Relaxed structures: CuAgAl2S2Te2

The S and Te atoms of CuAgAl2S2Te2 were arranged in different patterns on the sites that they share. All patterns used one cell of 16 atoms with 8 of these sites, and the atoms and the lattice relaxed.

CuAgAl2S2Te2 (P1), P1 order with 67% unlike pairs, relaxed in r2SCAN (VASP):
16
Lattice="0.1376 -4.0753 5.6048 0.1657 4.1717 5.6731 -8.2319 -0.0281 -0.0617" pbc="T T T"
S -3.855 -0.863 1.474
Cu -1.962 -1.207 2.804
Al -5.751 -0.888 2.756
S -5.99 0.967 4.089
Te -1.641 1.013 4.172
Al -3.616 -3.211 5.578
Ag 0.123 -2.799 5.615
Al -7.718 0.898 5.581
Ag -3.979 1.31 5.618
Te -3.708 -1.064 7.044
Te -7.81 3.046 7.047
S -7.819 -0.829 7.082
Cu -5.926 -1.173 8.412
Al -1.483 -0.826 8.425
Te -5.606 1.047 9.781
S -1.722 1.03 9.759

CuAgAl2S2Te2 (P1), P1 order with 67% unlike pairs, relaxed in PBEsol (GPAW):
16
Lattice="0.131 -4.0402 5.6135 0.1477 4.1152 5.6671 -8.1541 -0.0167 -0.0459" pbc="T T T"
S -3.807 -0.881 1.474
Cu -1.963 -1.199 2.804
Al -5.701 -0.874 2.772
S -5.909 0.992 4.109
Te -1.656 0.977 4.174
Al -3.581 -3.178 5.591
Ag 0.13 -2.788 5.622
Al -7.65 0.891 5.595
Ag -3.939 1.281 5.626
Te -3.715 -1.035 7.063
S -7.745 -0.852 7.091
Te -7.784 3.034 7.066
Cu -5.901 -1.17 8.421
Al -1.485 -0.828 8.435
Te -5.594 1.006 9.791
S -1.692 1.038 9.772

CuAgAl2S2Te2 (P1), P1 order with 67% unlike pairs, relaxed in HSE06 (VASP):
16
Lattice="0.152 -4.1109 5.5968 0.1701 4.1891 5.6515 -8.2878 -0.0179 -0.0738" pbc="T T T"
S -3.907 -0.857 1.449
Al -5.79 -0.886 2.746
Cu -1.984 -1.213 2.786
S -6.026 0.965 4.082
Te -1.629 1.038 4.154
Ag -8.131 -2.875 5.532
Al -3.634 -3.229 5.563
Al -7.769 0.912 5.553
Ag -3.978 1.284 5.596
Te -3.705 -1.086 7.03
S -7.89 -0.827 7.036
Te -7.84 3.055 7.021
Cu -5.967 -1.183 8.374
Al -1.486 -0.838 8.407
S -1.721 1.013 9.743
Te -5.612 1.068 9.741

CuAgAl2S2Te2 (P1), P1 order with 58% unlike pairs, relaxed in r2SCAN (VASP):
16
Lattice="0.1282 -4.1388 5.6139 0.0823 4.1782 5.6421 -8.2287 0.0456 0.0051" pbc="T T T"
S -3.998 -0.823 1.469
Cu -2.04 -0.987 2.625
Al -5.809 -0.857 2.846
S -5.99 1.012 4.161
Te -1.75 1.02 4.182
Al -7.775 0.957 5.6
Ag -7.897 -2.785 5.706
Al -3.792 -3.085 5.81
Ag -3.987 1.083 5.838
Te -7.897 3.12 7.049
S -3.715 -1.217 7.123
S -7.875 -0.759 7.139
Al -1.683 -1.015 8.241
Cu -5.774 -1.215 8.384
Te -5.661 1.047 9.743
Te -1.772 1.116 9.737

CuAgAl2S2Te2 (P1), P1 order with 58% unlike pairs, relaxed in PBEsol (GPAW):
16
Lattice="0.1091 -4.0908 5.6178 0.0879 4.124 5.6413 -8.1437 0.021 0.0135" pbc="T T T"
S -3.96 -0.88 1.446
Cu -2.046 -0.983 2.621
Al -5.76 -0.869 2.852
S -5.888 1.012 4.168
Te -1.748 0.98 4.192
Al -7.678 0.923 5.609
Ag -7.818 -2.756 5.721
Al -3.771 -3.064 5.817
Ag -3.947 1.022 5.831
S -3.722 -1.183 7.137
Te -7.849 3.086 7.058
S -7.76 -0.788 7.172
Al -1.673 -1.01 8.256
Cu -5.738 -1.222 8.376
Te -5.628 0.989 9.752
Te -1.738 1.119 9.754

CuAgAl2S2Te2 (C2), P1 order with 50% unlike pairs, relaxed in PBEsol (GPAW):
{"group": "C2", "cell": {"a": 8.186, "b": 11.172, "c": 8.198, "beta": 90.58}, "sites": [["Ag", "2a", 0, 0.4166, 0], ["Ag", "2b", 0, 0.8439, 0.5], ["Al", "2a", 0, 0.8725, 0], ["Al", "2b", 0, 0.3705, 0.5], ["Al", "4c", 0.2433, 0.6242, 0.7706], ["Cu", "4c", 0.2204, 0.6223, 0.2168], ["S", "4c", 0.0089, 0.7411, 0.7808], ["S", "4c", 0.2224, 0.0027, 0.0061], ["Te", "4c", 0.0132, 0.2468, 0.7628], ["Te", "4c", 0.2499, 0.0087, 0.5088]]}

CuAgAl2S2Te2 (C2), P1 order with 50% unlike pairs, relaxed in HSE06 (VASP):
{"group": "C2", "cell": {"a": 8.315, "b": 11.133, "c": 8.358, "beta": 90.59}, "sites": [["Ag", "2a", 0, 0.095, 0], ["Ag", "2b", 0, 0.6632, 0.5], ["Al", "2a", 0, 0.6212, 0], ["Al", "2b", 0, 0.1228, 0.5], ["Al", "4c", 0.245, 0.874, 0.2742], ["Cu", "4c", 0.2205, 0.8728, 0.7202], ["S", "4c", 0.0158, 0.9911, 0.2871], ["S", "4c", 0.2193, 0.252, 0.5089], ["Te", "4c", 0.0096, 0.4967, 0.2577], ["Te", "4c", 0.2461, 0.7596, 0.999]]}
